Relaxed structures: SrScSb

In SrScSb, every Sc atom was replaced by Ti, Zr or Hf. Each began in the structure of SrScSb, and the atoms and the lattice relaxed within its symmetry.

SrScSb (I4/mmm), relaxed in PBEsol (GPAW):
{"group": "I4/mmm", "cell": {"a": 4.588, "c": 16.653}, "sites": [["Sb", "4e", 0, 0, 0.3799], ["Sc", "4c", 0, 0.5, 0], ["Sr", "4e", 0, 0, 0.1724]]}

SrTiSb (I4/mmm), relaxed in PBEsol (GPAW):
{"group": "I4/mmm", "cell": {"a": 4.303, "c": 17.28}, "sites": [["Sb", "4e", 0, 0, 0.3903], ["Sr", "4e", 0, 0, 0.1705], ["Ti", "4c", 0, 0.5, 0]]}

SrZrSb (I4/mmm), relaxed in PBEsol (GPAW):
{"group": "I4/mmm", "cell": {"a": 4.401, "c": 17.587}, "sites": [["Sb", "4e", 0, 0, 0.3812], ["Sr", "4e", 0, 0, 0.174], ["Zr", "4c", 0, 0.5, 0]]}

SrHfSb (I4/mmm), relaxed in PBEsol (GPAW):
{"group": "I4/mmm", "cell": {"a": 4.396, "c": 17.566}, "sites": [["Hf", "4c", 0, 0.5, 0], ["Sb", "4e", 0, 0, 0.3834], ["Sr", "4e", 0, 0, 0.1729]]}
